Relaxed structures: Pt

In pure Pt, a fraction x of the Pt atoms was replaced by Pd. Every composition used one cell of 4 atoms, and the atoms and the lattice relaxed.

PdPt3 (Pm-3m), relaxed in LDA (Quantum ESPRESSO):
{"group": "Pm-3m", "cell": {"a": 3.878}, "sites": [["Pd", "1a", 0, 0, 0], ["Pt", "3c", 0, 0.5, 0.5]]}

Pd3Pt (Pm-3m), relaxed in LDA (Quantum ESPRESSO):
{"group": "Pm-3m", "cell": {"a": 3.856}, "sites": [["Pd", "3d", 0, 0, 0.5], ["Pt", "1b", 0.5, 0.5, 0.5]]}
